Crystal record: BaPt2Cd (R-3m)

This crystal was built from BaRh2Zn (R-3m) by replacing Zn by Cd, then replacing Rh by Pt.

The geometry is from r2SCAN (our DFT code, 500 eV cutoff) under symmetry constraints. Single-point runs followed with RPA@r2SCAN (VASP). Values from the hybrid HSE06 (our DFT code) and PBEsol (our DFT code) follow a separate relaxation.

Computing times, on virtual CPUs of a shared AMD EPYC server
Method | k-points | One run
r2SCAN (our DFT code) | 9×9×9 | 41 s on 1 CPU
r2SCAN (VASP) | 9×9×9 | not given
PBEsol (our DFT code) | 9×9×9 | 34 s on 1 CPU
rMS-RPBEl (VASP) | 9×9×9 | not given
r2SCAN (our DFT code, second run) | 9×9×9 | 41 s on 1 CPU
HSE06 (our DFT code) | 9×9×9 | 45 s on 8 CPUs
RPA@r2SCAN (VASP) | n/a | not given
One run is the wall time to compute the 4-atom cell from scratch, at fixed geometry with those k-points, plus any analysis of its bands, orbitals and charges, which differs between methods. The RPA's time for a cell covers about twenty starts of its program, on the primitive cell and several k-meshes, which count as one run.

The RPA's numerical error is about 5 meV per atom in a crystal with a clear gap and 15 in one without, or at times three times that, so it doesn't resolve smaller differences. The Fermi velocity is from interpolated bands, which at times puts it 10 to 20% too low. HSE06 tends to make a metal's bands too wide and its moments too large, so a GGA is often nearer to measurement. The density of states is a broadened average over interpolated bands, and can be 20% or more from the value at the Fermi level itself.

data_BaPt2Cd
_symmetry_space_group_name_H-M 'R-3m'
_symmetry_Int_Tables_number 166
_cell_length_a 4.697
_cell_length_b 4.697
_cell_length_c 16.296
_cell_angle_alpha 90
_cell_angle_beta 90
_cell_angle_gamma 120
loop_
_atom_site_label
_atom_site_fract_x
_atom_site_fract_y
_atom_site_fract_z
Cd1 0 0 0.5
Pt1 0 0 0.1888
Ba1 0 0 0

Property | r2SCAN | HSE06 | PBEsol | RPA@r2SCAN
Formation energy (eV/atom) | −0.649 | −0.666 | −0.516 | −0.572
Volume per atom (Å³) | 25.95 | 26.07 | 25.22 | n/a
Bulk modulus (GPa) | n/a | 58 | 61 | n/a
Density of states at E_F (states/eV per atom) | 0.44 | 0.35 | 0.45 | n/a
Shear modulus (GPa) | n/a | 25 | 27 | n/a
Debye temperature from elasticity (K) | n/a | 177 | 182 | n/a
Highest phonon at Γ (cm⁻¹) | 186 | 183 | 193 | n/a
Mean Fermi velocity (10⁵ m/s) | 6.7 | 8.4 | 6.6 | n/a

It has no band gap in r2SCAN. It has none in HSE06 either.

At 0 K, r2SCAN finds no imaginary vibration at the zone centre.